Relaxed structures from a DFT study of Ga on Si's site in Si2ON2 (Cmc21)

They can include metastable forms and reference structures, such as a clean host or a free molecule. Learned potentials proposed many of the starting structures, and made any amorphous part.

A periodic cell (GaN64O32Si63, charge -2, atomic moments summing to 0.5 μB), relaxed in r2SCAN:
160
Lattice="-8.8846 0 9.712 8.8846 0 9.712 -8.8846 11.0019 0" pbc="T T T"
N -6.351 7.525 0.742
O -0.199 1.291 1.221
Si -2.889 1.914 2.406
Si -1.578 4.663 2.421
Si -6.021 7.424 2.423
Si -10.439 10.199 2.433
Si -7.34 10.166 2.424
O -4.448 7.093 2.693
O -8.899 9.843 2.814
N -2.041 0.658 3.222
N 1.988 0.656 3.198
N -2.498 3.426 3.18
N -6.949 6.177 3.178
N -6.4 8.914 3.196
Si 1.568 0.814 4.841
Si -6.013 3.575 4.845
Si -2.871 3.575 4.85
Si -11.757 9.084 4.85
Si -1.594 0.824 4.855
Si -7.315 6.324 4.853
Si -1.577 6.33 4.853
Si -6.027 9.071 4.855
O -0.011 1.133 5.085
O -4.442 3.922 5.083
O -8.889 6.648 5.101
O -4.452 9.393 5.111
N -6.363 2.066 5.579
N -2.496 2.079 5.623
N 2.481 2.059 5.618
N -6.946 4.813 5.604
N -1.948 4.822 5.609
N -6.391 7.56 5.617
N -2.498 7.572 5.615
N -10.845 10.321 5.631
N -6.951 10.309 5.621
Si -6.041 1.899 7.279
Si -2.881 1.93 7.289
Si 2.864 1.917 7.284
Si -7.31 4.66 7.283
Si -1.579 4.677 7.282
Si 1.567 4.669 7.277
Si -11.763 7.424 7.286
Si -6.02 7.418 7.287
Si -2.87 7.436 7.292
Si -10.471 10.176 7.298
Si -7.321 10.171 7.289
Si -1.569 10.196 7.31
O -4.447 1.617 7.52
O 4.433 1.602 7.529
O -8.892 4.354 7.52
O -0.006 4.35 7.524
O -4.445 7.097 7.529
O -8.896 9.849 7.544
N -6.991 0.682 7.907
N 1.931 0.68 8.044
N -6.381 3.433 8.029
N -2.49 3.435 8.045
N 2.481 3.426 8.038
N -10.836 6.185 8.042
N -6.952 6.18 8.034
N -1.946 6.186 8.041
N 1.939 6.175 8.031
N -11.396 8.931 8.048
N -6.391 8.93 8.04
N -2.509 8.94 8.045
N -1.956 0.686 8.05
Si -1.593 0.83 9.724
Si 1.561 0.822 9.716
Ga -7.649 0.889 9.729
Si -6.005 3.557 9.717
Si -2.876 3.594 9.714
Si 2.853 3.578 9.71
Si 5.981 3.557 9.716
Si -10.471 6.325 9.717
Si -7.321 6.322 9.709
Si -1.573 6.337 9.716
Si 1.574 6.324 9.707
Si -14.947 9.087 9.722
Si -11.787 9.082 9.719
Si -6.012 9.079 9.712
Si -2.855 9.108 9.724
Si 7.515 0.883 9.817
O -4.432 3.976 9.925
O 4.412 3.952 9.946
O -0.014 1.142 9.966
O -8.896 6.654 9.956
O 0.002 6.664 9.95
O -13.353 9.401 9.951
O -4.444 9.402 9.962
N 6.274 2.041 10.432
N -6.322 2.099 10.478
N -2.512 2.079 10.476
N 2.487 2.066 10.463
N -10.846 4.813 10.463
N -6.942 4.824 10.459
N -1.931 4.822 10.471
N 1.904 4.803 10.458
N -11.394 7.572 10.473
N -6.392 7.567 10.459
N -2.504 7.571 10.463
N -15.911 10.21 10.495
N -10.853 10.322 10.478
N -6.95 10.313 10.466
N -1.92 10.313 10.477
Si -6.02 1.914 12.115
Si 2.852 1.923 12.14
Si -7.311 4.654 12.129
Si -1.581 4.678 12.147
Si 1.559 4.672 12.135
Si -11.765 7.423 12.148
Si -6.014 7.413 12.13
Si -2.867 7.436 12.137
Si -10.469 10.178 12.149
Si -7.32 10.171 12.141
Si -2.88 1.927 12.155
O -4.438 1.613 12.434
O 4.416 1.62 12.404
O -0.011 4.347 12.399
O -8.889 4.379 12.389
O -4.44 7.092 12.376
O -8.895 9.839 12.375
N -1.94 0.688 12.903
N 1.923 0.682 12.888
N -6.399 3.425 12.909
N -2.501 3.438 12.906
N 2.484 3.437 12.885
N -10.838 6.179 12.893
N -6.936 6.173 12.885
N -1.949 6.187 12.898
N -11.391 8.935 12.903
N -6.386 8.924 12.876
N -2.5 8.934 12.895
Si -1.577 0.831 14.584
Si 1.573 0.819 14.575
Si -6.027 3.563 14.569
Si -2.879 3.573 14.582
Si -7.312 6.319 14.556
Si -1.579 6.331 14.572
Si -11.759 9.087 14.581
Si -6.022 9.065 14.553
O -0.002 1.159 14.807
O -4.453 3.897 14.824
O -8.886 6.65 14.801
O -4.45 9.391 14.804
N -2.5 2.072 15.339
N -6.948 4.813 15.319
N -1.956 4.824 15.328
N -6.383 7.553 15.312
N -2.499 7.574 15.327
N -10.842 10.327 15.334
N -6.966 10.286 15.278
Si -2.86 1.899 17.029
Si -1.584 4.669 17.003
Si -6.024 7.428 16.994
Si -7.326 10.178 16.975
O -4.449 7.088 17.231
O -8.894 9.778 17.183
N -6.395 8.926 17.741
N -1.936 0.684 17.783
N -2.518 3.44 17.752

A periodic cell (GaN32O16Si31, charge -3), relaxed in r2SCAN:
80
Lattice="8.8846 -5.5009 0 -8.8846 -5.5009 0 0 -5.5009 -9.712" pbc="T T T"
Si -2.875 -12.956 -9.693
Si -1.602 -10.157 -9.706
O -4.46 -12.628 -9.487
O 4.419 -12.581 -9.532
Si 7.658 -10.152 -9.533
O -0.013 -9.859 -9.498
N 2.454 -14.401 -8.971
N -1.978 -11.664 -8.954
N 1.932 -11.675 -9.001
N 6.948 -11.709 -9
N -2.523 -8.921 -8.976
N 2.491 -8.939 -9.011
N 1.834 -6.247 -8.984
N -2.414 -14.416 -8.936
O -0.388 -4.785 -7.973
Si -6.024 -9.085 -7.352
Si -1.354 -6.121 -7.356
Si -1.584 -11.801 -7.287
Si 1.584 -11.822 -7.324
Si 6.031 -9.072 -7.28
Si -2.848 -8.991 -7.283
Si 2.86 -9.035 -7.338
Si 1.501 -6.31 -7.332
O 0 -12.105 -7.073
O -4.43 -9.335 -7.055
O 4.431 -9.314 -7.13
O 0.042 -6.845 -6.784
N 2.487 -13.071 -6.566
N 1.966 -10.306 -6.577
N -2.428 -7.508 -6.559
N 2.525 -7.537 -6.577
N -2.467 -13.054 -6.509
N -6.871 -10.34 -6.534
N -1.955 -10.29 -6.535
N 6.684 -10.374 -6.394
Si 1.606 -10.17 -4.896
Si -1.558 -10.139 -4.863
Si -6.005 -7.439 -4.91
Si -2.832 -7.395 -4.91
Si 2.886 -7.405 -4.918
Si 1.571 -4.681 -4.903
Si 6.04 -7.392 -4.843
Si -1.624 -4.671 -4.838
O 0.03 -9.841 -4.657
O -4.431 -7.127 -4.655
O -0.018 -4.372 -4.683
O 4.458 -7.063 -4.631
N 1.944 -11.708 -4.187
N 2.551 -8.922 -4.175
N -1.94 -11.642 -4.097
N -6.401 -8.935 -4.128
N -2.458 -8.896 -4.098
N 6.421 -8.885 -4.066
N -1.969 -6.165 -4.056
N 1.949 -6.184 -4.125
Si 2.861 -9.09 -2.476
Si -7.304 -6.312 -2.495
Si 1.579 -6.326 -2.457
Si 2.884 -3.56 -2.456
Si -2.819 -9.095 -2.406
Si -1.591 -6.323 -2.407
Si 7.323 -6.275 -2.401
Si -2.862 -3.54 -2.414
O 0.009 -12.197 -2.264
O -4.426 -9.392 -2.236
O 4.45 -9.361 -2.209
O -0.002 -6.617 -2.19
N 1.935 -10.317 -1.861
N -6.38 -7.557 -1.718
N -2.494 -7.563 -1.654
N 2.488 -7.569 -1.715
N 6.396 -7.546 -1.678
N -1.959 -4.805 -1.665
N 1.947 -4.808 -1.711
N -1.912 -10.3 -1.642
Ga 1.12 -10.068 -0.097
Si 2.848 -7.455 -0.024
Si 1.569 -4.666 -0.036
Si -2.876 -1.882 -0.006
Si 2.816 -1.879 -0.019

A periodic cell (GaN64O32Si63, charge -3), relaxed in r2SCAN:
160
Lattice="-8.8846 0 9.712 8.8846 0 9.712 -8.8846 11.0019 0" pbc="T T T"
Si -2.841 3.533 0.022
N -6.353 7.538 0.741
O -0.387 0.712 1.755
Si -2.854 1.909 2.441
Si -1.57 4.671 2.434
Si -6.008 7.441 2.421
Si -7.377 10.168 2.422
Si -10.233 10.381 2.373
O -4.437 7.073 2.682
O -8.844 9.645 2.953
N 2.002 0.642 3.22
N -2.476 3.437 3.207
N -6.94 6.189 3.176
N -6.335 8.94 3.175
N -2.212 0.613 3.341
Si 1.554 0.807 4.846
Si -6.002 3.582 4.839
Si -7.307 6.331 4.849
Si -11.719 9.109 4.803
Si -6.013 9.083 4.841
Si -1.628 0.818 4.893
Si -2.854 3.584 4.871
Si -1.562 6.335 4.863
O -0.028 1.128 5.075
O -4.431 3.931 5.083
O -8.88 6.635 5.11
O -4.439 9.399 5.133
N -6.343 2.071 5.571
N 2.474 2.057 5.624
N -6.932 4.819 5.602
N -1.934 4.832 5.627
N -6.381 7.567 5.609
N -2.489 7.569 5.617
N -6.947 10.307 5.627
N -2.478 2.106 5.668
N -10.845 10.32 5.674
Si -6.028 1.897 7.273
Si -2.87 1.94 7.318
Si 2.883 1.916 7.284
Si -7.304 4.666 7.279
Si -1.567 4.679 7.299
Si 1.581 4.671 7.28
Si -11.753 7.439 7.28
Si -6.011 7.422 7.28
Si -2.863 7.435 7.294
Si -10.468 10.176 7.321
Si -7.317 10.171 7.29
Si -1.564 10.204 7.324
O -4.437 1.633 7.54
O 4.453 1.606 7.53
O 0.008 4.347 7.534
O -8.885 4.367 7.515
O -4.439 7.087 7.522
O -8.889 9.858 7.574
N -6.955 0.668 7.881
N 1.942 0.682 8.045
N -6.387 3.43 8.026
N 2.508 3.432 8.035
N -10.834 6.193 8.045
N -6.944 6.184 8.032
N -1.938 6.187 8.046
N 1.948 6.179 8.03
N -6.389 8.928 8.039
N -2.51 8.934 8.033
N -1.954 0.688 8.074
N -2.484 3.446 8.069
N -11.392 8.933 8.071
Ga -7.761 0.912 9.65
Si -1.592 0.831 9.742
Si 1.561 0.822 9.713
Si -6.039 3.538 9.721
Si -2.886 3.591 9.732
Si 2.882 3.574 9.707
Si -10.467 6.334 9.72
Si -7.315 6.329 9.707
Si -1.579 6.338 9.725
Si 1.583 6.33 9.708
Si -14.964 9.111 9.726
Si -11.793 9.083 9.735
Si -6.007 9.076 9.71
Si -2.852 9.099 9.719
Si 7.669 0.837 9.907
O -4.456 3.916 9.945
O -8.89 6.667 9.949
O -4.446 9.396 9.948
O -0.012 1.138 9.975
O 4.455 3.874 9.962
O 0.005 6.636 9.952
O -13.36 9.401 9.964
N -1.907 10.273 10.432
N -6.441 2.101 10.492
N -2.503 2.083 10.491
N 2.468 2.075 10.456
N 6.461 2.069 10.494
N -10.837 4.829 10.476
N -6.942 4.831 10.456
N -1.95 4.824 10.48
N 1.944 4.811 10.455
N -11.386 7.576 10.486
N -6.383 7.565 10.46
N -2.515 7.558 10.458
N -15.943 10.234 10.48
N -10.858 10.324 10.491
N -6.949 10.312 10.461
Si -6.053 1.901 12.112
Si 2.851 1.94 12.126
Si -7.298 4.661 12.13
Si 1.565 4.688 12.129
Si -5.985 7.418 12.128
Si -7.311 10.175 12.139
Si -2.887 1.931 12.163
Si -1.585 4.691 12.154
Si -11.757 7.424 12.158
Si -2.828 7.501 12.152
Si -10.47 10.183 12.16
O 4.422 1.691 12.319
O -4.454 1.628 12.391
O -8.877 4.382 12.384
O -0.007 4.362 12.378
O -4.414 7.122 12.382
O -8.89 9.858 12.381
N -1.952 0.69 12.916
N 1.944 0.686 12.882
N -6.401 3.422 12.911
N -2.496 3.441 12.916
N 2.478 3.447 12.884
N -10.822 6.188 12.905
N -6.913 6.176 12.887
N -1.944 6.198 12.901
N -11.386 8.935 12.915
N -6.381 8.926 12.87
N -2.439 8.985 12.871
Si -5.995 9.067 14.543
Si -1.566 0.835 14.596
Si 1.591 0.821 14.57
Si -6.025 3.556 14.57
Si -2.872 3.574 14.593
Si -7.292 6.324 14.558
Si -1.576 6.345 14.571
Si -11.748 9.09 14.595
O 0.014 1.163 14.794
O -4.451 3.887 14.827
O -8.868 6.654 14.8
O -4.427 9.387 14.79
N -6.939 4.814 15.321
N -1.96 4.834 15.336
N -6.366 7.558 15.312
N -2.482 7.593 15.328
N -10.821 10.326 15.334
N -6.955 10.28 15.261
N -2.487 2.077 15.35
Si -1.581 4.675 17.009
Si -6.011 7.434 16.996
Si -7.314 10.175 16.96
Si -2.823 1.881 17.053
O -4.438 7.088 17.228
O -8.882 9.778 17.182
N -6.385 8.929 17.738
N -1.907 0.678 17.791
N -2.492 3.434 17.764

A periodic cell (GaN32O16Si31, charge -1), relaxed in HSE06:
80
Lattice="8.8846 -5.5009 0 -8.8846 -5.5009 0 0 -5.5009 -9.712" pbc="T T T"
Si -1.575 -10.176 -9.701
Si 7.263 -10.122 -9.682
Si -2.848 -7.401 -9.708
O -4.487 -12.536 -9.511
O 4.484 -12.49 -9.525
O 0.005 -9.872 -9.464
O -0.159 -15.116 -9.351
N -1.97 -11.686 -8.953
N 1.952 -11.701 -8.964
N 2.542 -8.983 -8.968
N 6.221 -8.939 -8.957
N 2.672 -14.388 -8.928
N 6.966 -11.673 -8.948
N -2.498 -8.923 -8.947
N 1.858 -6.311 -8.934
Si 1.58 -11.859 -7.295
Si -1.565 -11.836 -7.288
Si -5.961 -9.08 -7.284
Si -2.847 -9.075 -7.266
Si 2.854 -9.094 -7.281
Si 5.969 -9.072 -7.27
Si -1.562 -6.308 -7.275
Si 1.564 -6.344 -7.287
O 0.002 -12.179 -7.06
O 4.415 -9.4 -6.953
O -4.398 -9.408 -6.944
O -0.009 -6.614 -6.946
N -2.499 -13.065 -6.526
N 2.514 -13.08 -6.524
N -6.901 -10.333 -6.543
N -1.905 -10.318 -6.529
N 1.925 -10.339 -6.543
N 6.91 -10.309 -6.523
N -2.483 -7.561 -6.523
N 2.48 -7.591 -6.526
Si -1.552 -10.168 -4.851
Si 1.586 -10.19 -4.862
Si -6.011 -7.446 -4.862
Si -2.864 -7.42 -4.853
Si 2.879 -7.433 -4.871
Si 6.022 -7.413 -4.852
Si -1.57 -4.666 -4.86
Si 1.586 -4.692 -4.88
O 0.017 -9.849 -4.605
O -4.438 -7.121 -4.603
O 4.45 -7.09 -4.623
O 0.009 -4.369 -4.641
N -1.947 -11.67 -4.095
N 1.931 -11.719 -4.143
N -6.388 -8.954 -4.108
N -2.474 -8.924 -4.094
N 2.535 -8.946 -4.14
N 6.414 -8.917 -4.093
N -1.957 -6.169 -4.092
N 1.952 -6.196 -4.106
Si 2.877 -9.094 -2.457
Si -7.31 -6.336 -2.461
Si -2.87 -9.083 -2.424
Si 1.584 -6.351 -2.431
Si -1.573 -6.333 -2.421
Si 7.321 -6.322 -2.42
Si -2.854 -3.574 -2.423
Si 2.86 -3.588 -2.434
O 0 -12.17 -2.212
O -4.446 -9.401 -2.209
O 4.461 -9.387 -2.201
O 0.001 -6.656 -2.202
N 1.93 -10.325 -1.824
N -1.966 -10.328 -1.658
N -6.41 -7.592 -1.683
N -2.503 -7.572 -1.667
N 2.513 -7.584 -1.68
N 6.419 -7.577 -1.664
N -1.941 -4.824 -1.662
N 1.946 -4.839 -1.678
Si -2.927 -7.413 0
Si 2.923 -7.42 -0.002
Si 1.584 -4.697 -0.002
Ga -7.356 -4.635 -0.013
Si 2.828 -1.939 0.001

A periodic cell (GaN32O16Si31, charge -2, net moment 1 μB), relaxed in HSE06:
80
Lattice="8.8846 -5.5009 0 -8.8846 -5.5009 0 0 -5.5009 -9.712" pbc="T T T"
Si 7.514 -10.113 -9.621
O -4.474 -12.554 -9.519
O 4.468 -12.544 -9.532
O 0.01 -9.873 -9.492
N -2.594 -14.447 -9.005
N 2.578 -14.412 -8.978
N -1.967 -11.68 -8.971
N 1.956 -11.697 -8.989
N 6.972 -11.681 -8.961
N 2.54 -8.973 -8.996
N -2.487 -8.918 -8.968
N 1.852 -6.3 -8.96
O -0.188 -15.229 -8.524
Si 1.59 -11.853 -7.318
Si -1.566 -11.832 -7.306
Si -5.999 -9.096 -7.343
Si -2.855 -9.064 -7.293
Si 2.869 -9.08 -7.315
Si 6.01 -9.077 -7.32
Si -1.544 -6.293 -7.297
Si 1.549 -6.334 -7.318
O 0.009 -12.127 -7.07
O -4.418 -9.389 -7.028
O 4.437 -9.362 -7.027
O -0.006 -6.647 -6.919
N 2.503 -13.092 -6.553
N 1.964 -10.34 -6.565
N 2.476 -7.588 -6.551
N -2.474 -13.074 -6.54
N -6.873 -10.351 -6.542
N -1.933 -10.319 -6.543
N 6.85 -10.337 -6.503
N -2.474 -7.563 -6.539
Si -1.554 -10.166 -4.868
Si 1.603 -10.192 -4.885
Si -6.013 -7.453 -4.893
Si -2.857 -7.425 -4.872
Si 2.879 -7.436 -4.898
Si 6.033 -7.411 -4.871
Si -1.581 -4.671 -4.872
Si 1.587 -4.698 -4.898
O 0.025 -9.857 -4.655
O 4.455 -7.094 -4.658
O 0.006 -4.381 -4.663
O -4.437 -7.136 -4.636
N 1.943 -11.72 -4.166
N 2.541 -8.945 -4.154
N -1.95 -11.663 -4.106
N -6.39 -8.955 -4.125
N -2.459 -8.92 -4.101
N 6.421 -8.909 -4.1
N -1.965 -6.169 -4.097
N 1.955 -6.201 -4.121
Si 2.867 -9.108 -2.46
Si -7.305 -6.325 -2.477
Si 2.872 -3.582 -2.451
Si -2.845 -9.098 -2.418
Si -1.578 -6.328 -2.432
Si 1.587 -6.348 -2.45
Si 7.33 -6.295 -2.42
Si -2.853 -3.557 -2.431
O 0.006 -12.198 -2.27
O -4.435 -9.398 -2.233
O 4.462 -9.372 -2.219
O 0.001 -6.642 -2.216
N 1.928 -10.329 -1.824
N -1.931 -10.313 -1.65
N -6.398 -7.585 -1.707
N -2.502 -7.565 -1.683
N 2.506 -7.583 -1.705
N 6.419 -7.561 -1.679
N -1.941 -4.814 -1.679
N 1.954 -4.834 -1.7
Ga 1.255 -10.116 -0.009
Si 2.9 -7.45 -0.021
Si -2.911 -7.433 -0.012
Si -1.574 -4.669 -0.006
Si 1.592 -4.691 -0.024
Si -2.843 -1.884 -0.009
Si 2.828 -1.913 -0.019

A periodic cell (GaN32O16Si31, charge -3), relaxed in HSE06:
80
Lattice="8.8846 -5.5009 0 -8.8846 -5.5009 0 0 -5.5009 -9.712" pbc="T T T"
Si -2.873 -12.958 -9.694
Si -1.602 -10.158 -9.706
O -4.457 -12.633 -9.495
O 4.424 -12.591 -9.532
Si 7.664 -10.15 -9.537
O -0.013 -9.865 -9.505
N 2.443 -14.393 -8.964
N -1.981 -11.664 -8.954
N 1.939 -11.672 -8.996
N 6.953 -11.704 -9.001
N -2.513 -8.917 -8.974
N 2.489 -8.939 -9.006
N 1.847 -6.248 -8.978
N -2.412 -14.415 -8.939
O -0.391 -4.787 -7.985
Si -1.357 -6.106 -7.358
Si -1.588 -11.801 -7.286
Si 1.582 -11.823 -7.321
Si -6.025 -9.083 -7.349
Si 6.034 -9.076 -7.284
Si -2.847 -8.987 -7.283
Si 2.863 -9.037 -7.335
Si 1.506 -6.311 -7.329
O -0.003 -12.096 -7.077
O -4.43 -9.33 -7.069
O 4.434 -9.316 -7.134
O 0.04 -6.837 -6.802
N 2.479 -13.074 -6.56
N 1.972 -10.31 -6.573
N -2.427 -7.505 -6.56
N 2.524 -7.541 -6.573
N -2.47 -13.056 -6.511
N -6.866 -10.344 -6.528
N -1.962 -10.292 -6.534
N 6.676 -10.375 -6.387
Si 1.604 -10.17 -4.895
Si -1.561 -10.139 -4.865
Si -6.005 -7.44 -4.906
Si -2.835 -7.396 -4.915
Si 2.885 -7.407 -4.915
Si 1.567 -4.682 -4.899
Si 6.037 -7.391 -4.846
Si -1.625 -4.671 -4.837
O 0.027 -9.849 -4.664
O -4.432 -7.132 -4.658
O -0.02 -4.379 -4.678
O 4.456 -7.072 -4.633
N 1.948 -11.705 -4.183
N 2.541 -8.92 -4.17
N -1.945 -11.641 -4.098
N -6.407 -8.934 -4.125
N -2.456 -8.892 -4.098
N 6.423 -8.882 -4.066
N -1.978 -6.164 -4.055
N 1.952 -6.183 -4.121
Si 2.862 -9.088 -2.475
Si -7.303 -6.314 -2.494
Si 1.578 -6.326 -2.454
Si 2.882 -3.561 -2.456
Si -2.821 -9.095 -2.409
Si -1.592 -6.322 -2.408
Si 7.322 -6.27 -2.403
Si -2.862 -3.537 -2.415
O 0.008 -12.188 -2.268
O -4.428 -9.382 -2.241
O 4.45 -9.354 -2.214
O -0.003 -6.61 -2.196
N 1.943 -10.321 -1.857
N -6.385 -7.562 -1.713
N -2.49 -7.565 -1.655
N 2.482 -7.571 -1.709
N 6.4 -7.544 -1.677
N -1.965 -4.806 -1.664
N 1.953 -4.812 -1.705
N -1.919 -10.3 -1.646
Ga 1.139 -10.081 -0.095
Si 2.851 -7.453 -0.02
Si 1.569 -4.668 -0.032
Si -2.871 -1.881 -0.005
Si 2.821 -1.883 -0.016

A periodic cell (GaN32O16Si31, net moment 1 μB), relaxed in HSE06:
80
Lattice="8.8846 -5.5009 0 -8.8846 -5.5009 0 0 -5.5009 -9.712" pbc="T T T"
Si -2.903 -12.901 -9.707
Si -1.578 -10.169 -9.705
Si 7.228 -10.137 -9.685
O -4.484 -12.513 -9.487
O 4.471 -12.5 -9.525
O 0 -9.856 -9.458
O -0.186 -15.172 -9.305
N 1.947 -11.703 -8.967
N 6.932 -11.679 -8.957
N 2.513 -8.964 -8.961
N 6.216 -8.931 -8.963
N 2.658 -14.397 -8.923
N -1.962 -11.677 -8.948
N -2.505 -8.925 -8.948
N 1.957 -6.266 -8.917
Si 1.572 -11.856 -7.296
Si -1.564 -11.836 -7.28
Si -5.953 -9.064 -7.276
Si -2.843 -9.076 -7.265
Si 2.857 -9.108 -7.27
Si 5.978 -9.071 -7.272
Si -1.584 -6.308 -7.294
Si 1.572 -6.34 -7.206
O 0.002 -12.184 -7.055
O 0 -6.644 -7.078
O 4.418 -9.407 -6.971
O -4.398 -9.403 -6.944
N -2.503 -13.066 -6.525
N 2.512 -13.072 -6.524
N -6.893 -10.327 -6.538
N -1.904 -10.317 -6.526
N 1.917 -10.337 -6.539
N 6.922 -10.311 -6.528
N -2.47 -7.563 -6.519
N 2.501 -7.587 -6.526
Si 1.583 -10.182 -4.855
Si -6.004 -7.438 -4.863
Si 2.899 -7.431 -4.857
Si -1.567 -4.668 -4.86
Si 1.59 -4.687 -4.863
Si -1.549 -10.166 -4.848
Si -2.861 -7.418 -4.85
Si 6.034 -7.411 -4.848
O 0.015 -4.37 -4.651
O 0.019 -9.835 -4.597
O -4.435 -7.11 -4.606
O 4.461 -7.083 -4.612
N -1.932 -11.67 -4.093
N 1.926 -11.719 -4.145
N -6.382 -8.949 -4.109
N -2.48 -8.925 -4.095
N 2.547 -8.943 -4.141
N 6.417 -8.919 -4.098
N -1.949 -6.169 -4.094
N 1.954 -6.199 -4.105
Si 2.889 -9.102 -2.462
Si -7.322 -6.331 -2.472
Si -2.873 -9.075 -2.428
Si 1.573 -6.36 -2.431
Si -1.574 -6.331 -2.422
Si 7.316 -6.319 -2.416
Si -2.851 -3.577 -2.428
Si 2.861 -3.607 -2.442
O -0.002 -12.161 -2.178
O -4.449 -9.389 -2.189
O 4.465 -9.397 -2.201
O -0.003 -6.669 -2.196
N 1.934 -10.33 -1.822
N -1.969 -10.319 -1.661
N -6.425 -7.6 -1.688
N -2.514 -7.563 -1.663
N 2.503 -7.596 -1.681
N 6.41 -7.577 -1.673
N -1.935 -4.821 -1.666
N 1.943 -4.845 -1.677
Ga 1.485 -10.047 -0.062
Si 2.918 -7.421 -0.008
Si 1.564 -4.707 -0.005
Si 2.893 -1.999 -0.048
Si -2.863 -1.913 -0.009

A periodic cell (GaN32O16Si31, charge +1, net moment 2 μB), relaxed in HSE06:
80
Lattice="8.8846 -5.5009 0 -8.8846 -5.5009 0 0 -5.5009 -9.712" pbc="T T T"
Ga 1.48 -15.546 -9.693
Si -2.903 -12.903 -9.707
Si -1.578 -10.179 -9.696
Si 7.204 -10.132 -9.697
O 4.483 -12.503 -9.551
O -4.489 -12.518 -9.499
O 0.001 -9.869 -9.458
O -0.196 -15.136 -9.399
N 1.953 -11.706 -8.966
N 6.937 -11.671 -8.959
N 2.501 -8.968 -8.962
N 6.217 -8.929 -8.956
N 2.677 -14.394 -8.922
N -1.97 -11.682 -8.942
N -2.496 -8.926 -8.947
N 1.946 -6.273 -8.92
Si 1.567 -11.865 -7.296
Si -1.567 -11.838 -7.277
Si -5.934 -9.072 -7.268
Si -2.831 -9.077 -7.264
Si 2.856 -9.11 -7.272
Si 5.973 -9.07 -7.267
Si -1.588 -6.307 -7.294
Si 1.57 -6.346 -7.196
O 0.001 -12.193 -7.059
O 0 -6.634 -7.073
O 4.411 -9.409 -6.978
O -4.386 -9.412 -6.945
N -2.507 -13.066 -6.52
N 2.517 -13.078 -6.53
N -6.888 -10.331 -6.541
N -1.896 -10.318 -6.522
N 1.917 -10.34 -6.542
N 6.918 -10.311 -6.532
N -2.47 -7.562 -6.521
N 2.489 -7.596 -6.516
Si 1.565 -10.192 -4.873
Si -5.992 -7.441 -4.875
Si -2.859 -7.416 -4.854
Si 2.89 -7.425 -4.858
Si -1.57 -4.673 -4.865
Si 1.581 -4.681 -4.87
Si -1.56 -10.166 -4.846
Si 6.029 -7.421 -4.847
O 0.011 -4.37 -4.654
O 0.014 -9.852 -4.571
O -4.434 -7.105 -4.604
O 4.451 -7.118 -4.592
N -1.948 -11.673 -4.093
N 1.927 -11.721 -4.147
N -6.395 -8.94 -4.11
N -2.485 -8.922 -4.095
N 2.514 -8.947 -4.127
N 6.42 -8.925 -4.094
N -1.949 -6.171 -4.094
N 1.955 -6.192 -4.107
Si 2.954 -9.035 -2.491
Si -7.336 -6.403 -2.507
Si 2.86 -3.615 -2.452
Si -2.886 -9.063 -2.432
Si 1.559 -6.351 -2.439
Si -1.575 -6.335 -2.424
Si 7.282 -6.301 -2.42
Si -2.817 -3.583 -2.425
O -0.006 -12.051 -2.162
O -4.46 -9.373 -2.187
O 4.48 -9.408 -2.183
O -0.004 -6.678 -2.196
N 2.023 -10.359 -1.789
N -2.016 -10.321 -1.663
N -6.434 -7.596 -1.681
N -2.513 -7.562 -1.663
N 2.489 -7.603 -1.677
N 6.435 -7.586 -1.667
N -1.93 -4.829 -1.659
N 1.94 -4.844 -1.681
Si 2.931 -7.411 0
Si 1.558 -4.714 -0.007
Si 2.893 -2.009 -0.033
Si -2.847 -1.917 -0.002

A periodic cell (GaN32O16Si31, net moment 1 μB), relaxed in HSE06:
80
Lattice="8.8846 -5.5009 0 -8.8846 -5.5009 0 0 -5.5009 -9.712" pbc="T T T"
Si 2.926 -12.912 -9.704
Si -1.569 -10.18 -9.696
Si 1.58 -10.195 -9.71
Si 7.23 -10.128 -9.697
Si -2.839 -7.41 -9.707
Si 2.84 -7.45 -9.694
Ga -7.367 -10.133 -9.642
O -0.172 -15.12 -9.464
O -4.483 -12.545 -9.532
O 4.487 -12.512 -9.545
O 0.008 -9.869 -9.462
N 1.958 -11.696 -8.966
N 2.537 -8.981 -8.963
N 6.236 -8.932 -8.952
N 2.661 -14.381 -8.92
N -1.97 -11.685 -8.948
N 6.954 -11.669 -8.949
N -2.488 -8.925 -8.947
N 1.887 -6.306 -8.921
Si 1.577 -11.867 -7.299
Si -1.566 -11.84 -7.284
Si -5.95 -9.082 -7.273
Si -2.839 -9.075 -7.267
Si 2.857 -9.103 -7.279
Si 5.972 -9.072 -7.268
Si -1.57 -6.307 -7.278
Si 1.563 -6.35 -7.271
O 0.004 -12.185 -7.06
O -4.392 -9.413 -6.955
O 4.416 -9.403 -6.96
O -0.01 -6.616 -6.977
N -2.504 -13.066 -6.522
N 2.517 -13.081 -6.524
N -6.898 -10.334 -6.54
N -1.903 -10.319 -6.528
N 1.927 -10.347 -6.542
N 6.913 -10.309 -6.524
N -2.48 -7.561 -6.523
N 2.47 -7.602 -6.52
Si -1.565 -10.171 -4.853
Si 1.57 -10.193 -4.878
Si -5.997 -7.445 -4.87
Si -2.86 -7.418 -4.856
Si 2.867 -7.423 -4.873
Si 6.017 -7.424 -4.853
Si -1.569 -4.672 -4.862
Si 1.579 -4.683 -4.88
O 0.01 -9.866 -4.583
O -4.435 -7.111 -4.602
O 4.439 -7.128 -4.604
O 0.008 -4.364 -4.637
N -1.963 -11.673 -4.097
N 1.933 -11.716 -4.144
N -6.4 -8.94 -4.105
N -2.479 -8.924 -4.098
N 2.499 -8.943 -4.122
N 6.416 -8.924 -4.09
N -1.952 -6.171 -4.092
N 1.957 -6.186 -4.103
Si 2.947 -9.023 -2.487
Si -7.332 -6.407 -2.5
Si -2.883 -9.067 -2.433
Si -1.569 -6.338 -2.424
Si 1.572 -6.338 -2.436
Si 7.276 -6.302 -2.424
Si -2.821 -3.584 -2.422
Si 2.859 -3.595 -2.441
O -0.012 -12.047 -2.193
O -4.458 -9.374 -2.208
O 4.476 -9.41 -2.189
O 0.005 -6.668 -2.2
N 2.028 -10.358 -1.787
N -2.022 -10.328 -1.661
N -6.428 -7.584 -1.674
N -2.498 -7.57 -1.666
N 2.505 -7.585 -1.677
N 6.435 -7.588 -1.664
N -1.929 -4.831 -1.659
N 1.944 -4.833 -1.677
Si -2.914 -7.411 0
